Relaxed structures: CaGa2SiN4

In CaGa2SiN4, a fraction x of the N atoms was replaced by P. Every composition used one cell of 8 atoms with 4 of these sites, and the atoms and the lattice relaxed.

CaGa2SiN4 (I-42m), relaxed in OFR2 (VASP):
{"group": "I-42m", "cell": {"a": 4.92, "c": 7.725}, "sites": [["Ca", "2a", 0, 0, 0], ["Ga", "4d", 0, 0.5, 0.25], ["N", "8i", 0.204, 0.204, 0.6321], ["Si", "2b", 0, 0, 0.5]]}

CaGa2SiPN3 (Cm), relaxed in PBEsol (our DFT code):
{"group": "Cm", "cell": {"a": 7.108, "b": 7.257, "c": 5.364, "beta": 127.39}, "sites": [["Ca", "2a", 0.4876, 0.5, 0.0716], ["Ga", "4b", 0.4865, 0.2221, 0.4748], ["N", "2a", 0.076, 0.5, 0.7244], ["N", "4b", 0.1381, 0.2969, 0.2436], ["P", "2a", 0.1505, 0, 0.746], ["Si", "2a", 0.0366, 0.5, 0.0213]]}

CaGa2SiPN3 (Cm), relaxed in OFR2 (VASP):
{"group": "Cm", "cell": {"a": 7.085, "b": 7.26, "c": 5.381, "beta": 127.13}, "sites": [["Ca", "2a", 0.0121, 0, 0.927], ["Ga", "4b", 0.0123, 0.2776, 0.5239], ["N", "2a", 0.4238, 0, 0.2761], ["N", "4b", 0.3619, 0.203, 0.7567], ["P", "2a", 0.3506, 0.5, 0.2556], ["Si", "2a", 0.4649, 0, 0.9801]]}

CaGa2SiP2N2 (Fmm2), relaxed in PBEsol (our DFT code):
{"group": "Fmm2", "cell": {"a": 7.108, "b": 7.719, "c": 9.267}, "sites": [["Ca", "4a", 0, 0, 0.9283], ["Ga", "8b", 0.25, 0.25, 0.275], ["N", "8c", 0, 0.1993, 0.3849], ["P", "8d", 0.2374, 0, 0.6374], ["Si", "4a", 0, 0, 0.4771]]}

CaGa2SiP2N2 (Fmm2), relaxed in OFR2 (VASP):
{"group": "Fmm2", "cell": {"a": 7.124, "b": 7.722, "c": 9.264}, "sites": [["Ca", "4a", 0, 0, 0.9285], ["Ga", "8b", 0.25, 0.25, 0.2744], ["N", "8c", 0, 0.1995, 0.3848], ["P", "8d", 0.2369, 0, 0.6374], ["Si", "4a", 0, 0, 0.4781]]}

CaGa2SiP3N (Cm), relaxed in PBEsol (our DFT code):
{"group": "Cm", "cell": {"a": 8.317, "b": 7.505, "c": 5.995, "beta": 129.34}, "sites": [["Ca", "2a", 0.0993, 0, 0.1425], ["Ga", "4b", 0.4944, 0.2279, 0.4726], ["N", "2a", 0.4187, 0, 0.2508], ["P", "2a", 0.3041, 0.5, 0.1948], ["P", "4b", 0.3583, 0.238, 0.7261], ["Si", "2a", 0.4726, 0, 0.0145]]}

CaGa2SiP3N (Cm), relaxed in OFR2 (VASP):
{"group": "Cm", "cell": {"a": 8.296, "b": 7.516, "c": 6.018, "beta": 129.18}, "sites": [["Ca", "2a", 0.0964, 0, 0.1357], ["Ga", "4b", 0.4942, 0.2278, 0.4731], ["N", "2a", 0.4196, 0, 0.2517], ["P", "2a", 0.3065, 0.5, 0.2008], ["P", "4b", 0.3578, 0.2362, 0.7256], ["Si", "2a", 0.4735, 0, 0.0146]]}

CaGa2SiP4 (I-42m), unstable to distortion according to a learned potential, relaxed in PBEsol (our DFT code):
{"group": "I-42m", "cell": {"a": 5.885, "c": 10.063}, "sites": [["Ca", "2a", 0, 0, 0], ["Ga", "4d", 0, 0.5, 0.25], ["P", "8i", 0.2154, 0.2154, 0.6315], ["Si", "2b", 0, 0, 0.5]]}

CaGa2SiP4 (I-42m), unstable to distortion according to a learned potential, relaxed in OFR2 (VASP):
{"group": "I-42m", "cell": {"a": 5.871, "c": 10.123}, "sites": [["Ca", "2a", 0, 0, 0], ["Ga", "4d", 0, 0.5, 0.25], ["P", "8i", 0.2153, 0.2153, 0.6316], ["Si", "2b", 0, 0, 0.5]]}
